Relaxed structures: TaNb6N7

In TaNb6N7, every N atom was replaced by C or P. Each began in the structure of TaNb6N7, and the atoms and the lattice relaxed within its symmetry.

TaNb6C7 (P-6m2), held on the lattice of TaNb6N7, relaxed in PBE (VASP):
{"group": "P-6m2", "cell": {"a": 2.959, "c": 20.196}, "sites": [["C", "1d", "1/3", "2/3", 0.5], ["C", "2h", "1/3", "2/3", 0.0714], ["C", "2h", "1/3", "2/3", 0.2143], ["C", "2h", "1/3", "2/3", 0.3572], ["Nb", "2i", "2/3", "1/3", 0.143], ["Nb", "2i", "2/3", "1/3", 0.2857], ["Nb", "2i", "2/3", "1/3", 0.4286], ["Ta", "1e", "2/3", "1/3", 0]]}
